Crystal record: TlNiTi3O8 (Cm)

The starting structure is that of NaFeTi3O8 (Cm), with Fe replaced by Ni, and Na replaced by Tl.

VASP relaxed the atoms and the lattice in PBE+U, with PBE PAW potentials (O, Ti_pv, Ni_pv, Tl_d), a 520 eV cutoff, Gaussian smearing of 0.05 eV, U = 6.2 eV on Ni d and 4×4×4 k-points along the computed cell's own vectors. r2SCAN was run once at that geometry, with no U, from the same starting spins. The spins are collinear and spin–orbit coupling is left out, so no moment has an orbital part. An atom's moment is the part within a sphere round it, so the atoms' moments needn't add up to the cell's. In a test, such moments on V to Ni lay typically 0.2 to 0.4 μB from measured ordered moments. In a test, a search of spin orders like the one below ended with antiparallel spins for three in four known antiferromagnets, and with parallel ones for seven in eight ferromagnets.

Computing times, on virtual CPUs of a shared Intel Xeon server
Method | k-points | Work | Runs | Total CPU time
PBE+U (VASP) | 4×4×4 | 1 cell of 26 atoms, relaxed | 20 | 34 h
r2SCAN (VASP) | 4×4×4 | 1 cell of 26 atoms, fixed geometry | 1 | 3.8 h
A total includes any relaxation, mostly from another method's geometry, and further runs for band edges, spin states, other properties or references, whose cells and meshes can differ.

A machine-learned potential finds that the relaxed structure, once disturbed, distorts and gains about 14 meV per atom or more. In a metal, r2SCAN tends to overstate moments. The PBE+U formation energy is against the pure elements, each relaxed by the same method but with no U on Ni. It includes the fitted corrections of Wang et al. (2021) that the Materials Project uses: −0.687 eV for each O and −2.541 eV for each Ni. In a test on known compounds, such values lay typically 0.05 eV per atom from measured enthalpies, and over 0.18 in one case of ten. It doesn't show whether the crystal is stable against other compounds.

The crystal is monoclinic (Cm). Its 26-atom cell in JSON:
{"lattice_angstrom": [[-6.2619, 1.9442, 0.0149], [1.9892, -3.8884, -6.2916], [-1.9892, -3.8884, 6.2916]], "species": ["O", "O", "O", "O", "O", "O", "O", "O", "O", "O", "O", "O", "O", "O", "O", "O", "Ti", "Ti", "Ti", "Ti", "Ti", "Ti", "Ni", "Ni", "Tl", "Tl"], "fractional": [[0.1001, 0.4553, 0.0947], [0.8788, 0.5337, 0.9057], [0.2427, 0.8027, 0.8187], [0.736, 0.6762, 0.6918], [0.5275, 0.7129, 0.0508], [0.4821, 0.2985, 0.9426], [0.7396, 0.5766, 0.2932], [0.2701, 0.4143, 0.7208], [0.1001, 0.9553, 0.5947], [0.8788, 0.0337, 0.4057], [0.2427, 0.3027, 0.3187], [0.736, 0.1762, 0.1918], [0.5275, 0.2129, 0.5508], [0.4821, 0.7985, 0.4426], [0.7396, 0.0766, 0.7932], [0.2701, 0.9143, 0.2208], [0.2003, 0.645, 0.9552], [0.779, 0.3447, 0.0448], [0.5915, 0.4957, 0.8001], [0.2003, 0.145, 0.4552], [0.779, 0.8447, 0.5448], [0.5915, 0.9957, 0.3001], [0.4148, 0.5076, 0.1998], [0.4148, 0.0076, 0.6998], [0.0374, 0.0367, 0.982], [0.0374, 0.5367, 0.482]]}

Spin moments in μB, in the same order of atoms:
PBE+U: 0.02 0.00 −0.02 0.00 0.02 0.01 0.02 0.00 −0.02 0.00 0.02 0.00 −0.02 −0.01 −0.02 0.00 −0.01 0.02 0.00 0.01 −0.02 0.00 1.76 −1.76 0.11 −0.11
r2SCAN: 0.03 0.00 −0.05 0.00 0.04 0.01 0.03 0.01 −0.03 0.00 0.05 0.00 −0.04 −0.01 −0.03 −0.01 −0.02 0.02 0.00 0.02 −0.02 0.00 1.61 −1.61 0.22 −0.22

Net spin moment of the 26-atom cell: PBE+U gives 0.00 μB, r2SCAN gives 0.00 μB
Formation energy: PBE+U gives −2.697 eV/atom
Volume: PBE+U gives 11.78 Å³ per atom

In PBE+U the state given has antiparallel spins that cancel, and no gap or one of under 0.1 eV. Its spins started with sizes of 3 μB on Ni. The cell was doubled to hold this order. The crystal was first relaxed from a start with parallel spins, and two other patterns of signs were then tried at that geometry. The lower lay 8 meV per atom of Ni below the first state, so it was relaxed in its turn and is the one given. The first had parallel spins, with a net moment of 3.78 μB for this cell. So small a difference leaves the true order open. The relaxation kept the symmetry of the atoms and their starting spins. Any distortions of under 0.02 Å were then averaged out.